Relaxed structures: Co2AuSi4

In Co2AuSi4, one Si atom in 16 (10-fold site) was replaced by Ga, Ge or As. All runs used one cell of 28 atoms, in which the atoms and the lattice relaxed.

Co2AuSi4 (R-3m), relaxed in HSE06:
{"group": "R-3m", "cell": {"a": 3.656, "c": 24.747}, "sites": [["Au", "3a", 0, 0, 0], ["Co", "6c", 0, 0, 0.1033], ["Si", "6c", 0, 0, 0.1957], ["Si", "6c", 0, 0, 0.4029]]}

Ga substituting for Si (10-fold site) in Co2AuSi4 (R-3m), 1 in 16, relaxed in r2SCAN:
{"group": "R3m", "cell": {"a": 7.338, "c": 24.955}, "sites": [["Au", "3a", 0, 0, 0.0014], ["Au", "9b", 0.1738, 0.3476, 0.3332], ["Co", "3a", 0, 0, 0.1046], ["Co", "3a", 0, 0, 0.8987], ["Co", "9b", 0.0014, 0.5007, 0.8977], ["Co", "9b", 0.0282, 0.5141, 0.102], ["Ga", "3a", 0, 0, 0.8023], ["Si", "3a", 0, 0, 0.1972], ["Si", "3a", 0, 0, 0.385], ["Si", "3a", 0, 0, 0.5976], ["Si", "9b", 0.0008, 0.5004, 0.4041], ["Si", "9b", 0.0019, 0.5009, 0.5979], ["Si", "9b", 0.0023, 0.5012, 0.1962], ["Si", "9b", 0.0062, 0.5031, 0.8066]]}

Ga substituting for Si (10-fold site) in Co2AuSi4 (R-3m), 1 in 16, relaxed in PBEsol:
{"group": "R3m", "cell": {"a": 7.307, "c": 24.904}, "sites": [["Au", "3a", 0, 0, 0.0013], ["Au", "9b", 0.1747, 0.3493, 0.3332], ["Co", "3a", 0, 0, 0.1041], ["Co", "3a", 0, 0, 0.8989], ["Co", "9b", 0.002, 0.501, 0.8979], ["Co", "9b", 0.0279, 0.5139, 0.1017], ["Ga", "3a", 0, 0, 0.8022], ["Si", "3a", 0, 0, 0.1969], ["Si", "3a", 0, 0, 0.3847], ["Si", "3a", 0, 0, 0.5981], ["Si", "9b", 0.0011, 0.5005, 0.4023], ["Si", "9b", 0.0015, 0.5008, 0.6002], ["Si", "9b", 0.0016, 0.5008, 0.1962], ["Si", "9b", 0.0056, 0.5028, 0.8065]]}

Ga substituting for Si (10-fold site) in Co2AuSi4 (R-3m), 1 in 16, relaxed in HSE06:
{"group": "R3m", "cell": {"a": 7.287, "c": 25.03}, "sites": [["Au", "3a", 0, 0, 0.9984], ["Au", "9b", 0.0211, 0.5106, 0], ["Co", "3a", 0, 0, 0.1014], ["Co", "3a", 0, 0, 0.8946], ["Co", "9b", 0.1677, 0.3354, 0.4356], ["Co", "9b", 0.1852, 0.3705, 0.2316], ["Ga", "3a", 0, 0, 0.198], ["Si", "3a", 0, 0, 0.4037], ["Si", "3a", 0, 0, 0.6193], ["Si", "3a", 0, 0, 0.8025], ["Si", "9b", 0.1672, 0.3343, 0.9287], ["Si", "9b", 0.1676, 0.3351, 0.7353], ["Si", "9b", 0.1679, 0.3359, 0.137], ["Si", "9b", 0.1706, 0.3413, 0.5259]]}

Ge substituting for Si (10-fold site) in Co2AuSi4 (R-3m), 1 in 16, relaxed in r2SCAN:
{"group": "R3m", "cell": {"a": 7.37, "c": 24.784}, "sites": [["Au", "3a", 0, 0, 0.0005], ["Au", "9b", 0.1669, 0.3337, 0.3332], ["Co", "3a", 0, 0, 0.1037], ["Co", "3a", 0, 0, 0.8984], ["Co", "9b", 0.0006, 0.5003, 0.8969], ["Co", "9b", 0.0045, 0.5023, 0.1026], ["Ge", "3a", 0, 0, 0.8043], ["Si", "3a", 0, 0, 0.196], ["Si", "3a", 0, 0, 0.402], ["Si", "3a", 0, 0, 0.5973], ["Si", "9b", 0.0001, 0.5001, 0.8043], ["Si", "9b", 0.0037, 0.5018, 0.1965], ["Si", "9b", 0.1669, 0.3337, 0.9308], ["Si", "9b", 0.1681, 0.3363, 0.735]]}

Ge substituting for Si (10-fold site) in Co2AuSi4 (R-3m), 1 in 16, relaxed in PBEsol:
{"group": "R3m", "cell": {"a": 7.338, "c": 24.744}, "sites": [["Au", "3a", 0, 0, 0.9995], ["Au", "9b", 0.0012, 0.5006, 0.0001], ["Co", "3a", 0, 0, 0.1015], ["Co", "3a", 0, 0, 0.8966], ["Co", "9b", 0.1671, 0.3342, 0.4362], ["Co", "9b", 0.1693, 0.3385, 0.231], ["Ge", "3a", 0, 0, 0.1959], ["Si", "3a", 0, 0, 0.4008], ["Si", "3a", 0, 0, 0.6003], ["Si", "3a", 0, 0, 0.804], ["Si", "9b", 0.0003, 0.5002, 0.4005], ["Si", "9b", 0.0025, 0.5012, 0.6001], ["Si", "9b", 0.1668, 0.3335, 0.5291], ["Si", "9b", 0.1685, 0.3369, 0.1368]]}

Ge substituting for Si (10-fold site) in Co2AuSi4 (R-3m), 1 in 16, relaxed in HSE06:
{"group": "R3m", "cell": {"a": 7.329, "c": 24.829}, "sites": [["Au", "3a", 0, 0, 0.5006], ["Au", "9b", 0.1669, 0.3339, 0.8331], ["Co", "3a", 0, 0, 0.3983], ["Co", "3a", 0, 0, 0.6038], ["Co", "9b", 0.0008, 0.5004, 0.3967], ["Co", "9b", 0.0048, 0.5024, 0.6027], ["Ge", "3a", 0, 0, 0.3044], ["Si", "3a", 0, 0, 0.097], ["Si", "3a", 0, 0, 0.6958], ["Si", "3a", 0, 0, 0.9022], ["Si", "9b", 0.0001, 0.5001, 0.3044], ["Si", "9b", 0.0037, 0.5018, 0.6963], ["Si", "9b", 0.1668, 0.3336, 0.4306], ["Si", "9b", 0.168, 0.336, 0.2353]]}

As substituting for Si (10-fold site) in Co2AuSi4 (R-3m), 1 in 16, relaxed in r2SCAN:
{"group": "R3m", "cell": {"a": 7.382, "c": 24.7}, "sites": [["As", "3a", 0, 0, 0.8039], ["Au", "3a", 0, 0, 0.9994], ["Au", "9b", 0.167, 0.334, 0.3336], ["Co", "3a", 0, 0, 0.1032], ["Co", "3a", 0, 0, 0.8967], ["Co", "9b", 0.0007, 0.5004, 0.1035], ["Co", "9b", 0.0013, 0.5006, 0.897], ["Si", "3a", 0, 0, 0.1962], ["Si", "3a", 0, 0, 0.4043], ["Si", "3a", 0, 0, 0.5973], ["Si", "9b", 0.0003, 0.5002, 0.804], ["Si", "9b", 0.0075, 0.5038, 0.1975], ["Si", "9b", 0.167, 0.334, 0.9307], ["Si", "9b", 0.1694, 0.3388, 0.7334]]}

As substituting for Si (10-fold site) in Co2AuSi4 (R-3m), 1 in 16, relaxed in PBEsol:
{"group": "R3m", "cell": {"a": 7.352, "c": 24.656}, "sites": [["As", "3a", 0, 0, 0.3038], ["Au", "3a", 0, 0, 0.4994], ["Au", "9b", 0.1669, 0.3338, 0.8336], ["Co", "3a", 0, 0, 0.3968], ["Co", "3a", 0, 0, 0.6029], ["Co", "9b", 0.001, 0.5005, 0.6032], ["Co", "9b", 0.0015, 0.5008, 0.3973], ["Si", "3a", 0, 0, 0.0992], ["Si", "3a", 0, 0, 0.6962], ["Si", "3a", 0, 0, 0.9022], ["Si", "9b", 0.0004, 0.5002, 0.304], ["Si", "9b", 0.0073, 0.5037, 0.6974], ["Si", "9b", 0.1669, 0.3338, 0.4325], ["Si", "9b", 0.1691, 0.3382, 0.2319]]}

As substituting for Si (10-fold site) in Co2AuSi4 (R-3m), 1 in 16, relaxed in HSE06:
{"group": "R3m", "cell": {"a": 7.34, "c": 24.739}, "sites": [["As", "3a", 0, 0, 0.696], ["Au", "3a", 0, 0, 0.5007], ["Au", "9b", 0.0006, 0.5003, 0.4998], ["Co", "3a", 0, 0, 0.3968], ["Co", "3a", 0, 0, 0.6036], ["Co", "9b", 0.1669, 0.3339, 0.7297], ["Co", "9b", 0.1672, 0.3344, 0.9365], ["Si", "3a", 0, 0, 0.0954], ["Si", "3a", 0, 0, 0.3039], ["Si", "3a", 0, 0, 0.9029], ["Si", "9b", 0.0012, 0.5006, 0.9029], ["Si", "9b", 0.0048, 0.5024, 0.0995], ["Si", "9b", 0.1669, 0.3338, 0.0291], ["Si", "9b", 0.1704, 0.3409, 0.6362]]}
